Relaxed structures: PuOsB4

In PuOsB4, one Os atom in 4 was replaced by Co, Cu or Ru. All runs used one cell of 24 atoms, in which the atoms and the lattice relaxed.

Co substituting for Os in PuOsB4 (Cmmm), 1 in 4, spin-polarized, not the ground state, relaxed in PBEsol:
{"group": "Imm2", "cell": {"a": 6.908, "b": 9.352, "c": 7.297}, "sites": [["B", "4c", 0.2444, 0, 0.6252], ["B", "4c", 0.2492, 0, 0.3777], ["B", "8e", 0.246, 0.1568, 0.7768], ["B", "8e", 0.2468, 0.0925, 0], ["B", "8e", 0.25, 0.3411, 0.7232], ["Co", "2a", 0, 0, 0.814], ["Os", "2a", 0, 0, 0.1771], ["Os", "2b", 0, 0.5, 0.3174], ["Os", "2b", 0, 0.5, 0.6835], ["Pu", "4d", 0, 0.2004, 0.4992], ["Pu", "4d", 0, 0.3006, 0.0019]]}

Co substituting for Os in PuOsB4 (Cmmm), 1 in 4, spin-polarized, not the ground state, relaxed in r2SCAN:
{"group": "Imm2", "cell": {"a": 7.065, "b": 9.422, "c": 7.359}, "sites": [["B", "4c", 0.2484, 0, 0.6262], ["B", "4c", 0.2495, 0, 0.3748], ["B", "8e", 0.2487, 0.1576, 0.2214], ["B", "8e", 0.2494, 0.0913, 0.0004], ["B", "8e", 0.25, 0.1571, 0.779], ["Co", "2a", 0, 0, 0.8128], ["Os", "2a", 0, 0, 0.1774], ["Os", "2b", 0, 0.5, 0.3158], ["Os", "2b", 0, 0.5, 0.6853], ["Pu", "4d", 0, 0.1982, 0.502], ["Pu", "4d", 0, 0.2991, 0.9996]]}

Cu substituting for Os in PuOsB4 (Cmmm), 1 in 4, spin-polarized, not the ground state, relaxed in PBEsol:
{"group": "Imm2", "cell": {"a": 6.99, "b": 9.351, "c": 7.298}, "sites": [["B", "4c", 0.248, 0.5, 0.1238], ["B", "4c", 0.2492, 0.5, 0.877], ["B", "8e", 0.2455, 0.3416, 0.2772], ["B", "8e", 0.248, 0.1579, 0.2246], ["B", "8e", 0.2482, 0.4071, 0.5019], ["Cu", "2a", 0, 0, 0.8079], ["Os", "2a", 0, 0, 0.1729], ["Os", "2b", 0, 0.5, 0.317], ["Os", "2b", 0, 0.5, 0.6832], ["Pu", "4d", 0, 0.1993, 0.4994], ["Pu", "4d", 0, 0.299, 0.0016]]}

Cu substituting for Os in PuOsB4 (Cmmm), 1 in 4, spin-polarized, not the ground state, relaxed in r2SCAN:
{"group": "Imm2", "cell": {"a": 7.111, "b": 9.432, "c": 7.359}, "sites": [["B", "4c", 0.248, 0.5, 0.1261], ["B", "4c", 0.2497, 0, 0.3749], ["B", "8e", 0.2431, 0.3418, 0.2788], ["B", "8e", 0.2466, 0.1569, 0.2227], ["B", "8e", 0.2478, 0.4085, 0.502], ["Cu", "2a", 0, 0, 0.8074], ["Os", "2a", 0, 0, 0.1738], ["Os", "2b", 0, 0.5, 0.317], ["Os", "2b", 0, 0.5, 0.6857], ["Pu", "4d", 0, 0.1985, 0.5005], ["Pu", "4d", 0, 0.2988, 0.9995]]}

Ru substituting for Os in PuOsB4 (Cmmm), 1 in 4, spin-polarized, not the ground state, relaxed in PBEsol:
{"group": "Imm2", "cell": {"a": 6.971, "b": 9.381, "c": 7.325}, "sites": [["B", "4c", 0.2495, 0, 0.623], ["B", "4c", 0.25, 0.5, 0.8773], ["B", "8e", 0.2494, 0.0927, 0.0001], ["B", "8e", 0.2499, 0.1584, 0.7773], ["B", "8e", 0.2499, 0.1586, 0.2226], ["Os", "2a", 0, 0, 0.1831], ["Os", "2b", 0, 0.5, 0.3164], ["Os", "2b", 0, 0.5, 0.6835], ["Pu", "4d", 0, 0.2, 0.4995], ["Pu", "4d", 0, 0.3002, 0.0003], ["Ru", "2a", 0, 0, 0.8168]]}
